Relaxed structures: Ag4Hg2Sn2SOTe6

In Ag4Hg2Sn2SOTe6, every Hg atom was replaced by Cu, Zn or Cd. Each began in the structure of Ag4Hg2Sn2SOTe6, and the atoms and the lattice relaxed within its symmetry.

Ag4Cu2Sn2SOTe6 (Cm), relaxed in PBEsol (VASP):
{"group": "Cm", "cell": {"a": 12.544, "b": 8.479, "c": 7.857, "beta": 90.43}, "sites": [["Ag", "4b", 0.0151, 0.1929, 0.9824], ["Ag", "4b", 0.4978, 0.2269, 0.4929], ["Cu", "2a", 0.2245, 0, 0.7923], ["Cu", "2a", 0.2267, 0.5, 0.2542], ["O", "2a", 0.1402, 0, 0.0065], ["S", "2a", 0.1193, 0.5, 0.4777], ["Sn", "2a", 0.2328, 0.5, 0.7325], ["Sn", "2a", 0.2338, 0, 0.2186], ["Te", "2a", 0.097, 0.5, 0.0059], ["Te", "2a", 0.112, 0, 0.5188], ["Te", "4b", 0.3573, 0.2282, 0.7552], ["Te", "4b", 0.3595, 0.2762, 0.2326]]}

Ag4Zn2Sn2SOTe6 (Cm), relaxed in PBEsol (VASP):
{"group": "Cm", "cell": {"a": 12.331, "b": 8.539, "c": 8.293, "beta": 90.44}, "sites": [["Ag", "4b", 0.0125, 0.1923, 0.9954], ["Ag", "4b", 0.4941, 0.2289, 0.4974], ["O", "2a", 0.1452, 0, 0.9954], ["S", "2a", 0.1166, 0.5, 0.4831], ["Sn", "2a", 0.2315, 0, 0.2096], ["Sn", "2a", 0.2319, 0.5, 0.7289], ["Te", "2a", 0.0955, 0.5, 0.9953], ["Te", "2a", 0.1109, 0, 0.5038], ["Te", "4b", 0.3627, 0.2383, 0.7568], ["Te", "4b", 0.3633, 0.2671, 0.2373], ["Zn", "2a", 0.2241, 0, 0.7888], ["Zn", "2a", 0.2247, 0.5, 0.2538]]}

Ag4Cd2Sn2SOTe6 (Cm), relaxed in PBEsol (VASP):
{"group": "Cm", "cell": {"a": 12.172, "b": 8.796, "c": 8.6, "beta": 90.96}, "sites": [["Ag", "4b", 0.0153, 0.1952, 0.0061], ["Ag", "4b", 0.493, 0.2289, 0.5053], ["Cd", "2a", 0.2232, 0.5, 0.2432], ["Cd", "2a", 0.2251, 0, 0.7752], ["O", "2a", 0.1403, 0, 0.0083], ["S", "2a", 0.1107, 0.5, 0.4917], ["Sn", "2a", 0.2305, 0.5, 0.7247], ["Sn", "2a", 0.2321, 0, 0.2086], ["Te", "2a", 0.0872, 0.5, 0.9734], ["Te", "2a", 0.1033, 0, 0.4815], ["Te", "4b", 0.3691, 0.2533, 0.7612], ["Te", "4b", 0.3692, 0.2533, 0.2403]]}
